Relaxed structures: GeBi2S2Te2

In GeBi2S2Te2, every Bi atom was replaced by Sc or As. Each began in the structure of GeBi2S2Te2, and the atoms and the lattice relaxed within its symmetry.

GeSc2S2Te2 (R3m), relaxed in rev-vdW-DF2 (Quantum ESPRESSO):
{"group": "R3m", "cell": {"a": 3.675, "c": 46.796}, "sites": [["Ge", "3a", 0, 0, 0.9893], ["S", "3a", 0, 0, 0.2947], ["S", "3a", 0, 0, 0.5648], ["Sc", "3a", 0, 0, 0.1411], ["Sc", "3a", 0, 0, 0.8727], ["Te", "3a", 0, 0, 0.4356], ["Te", "3a", 0, 0, 0.7018]]}
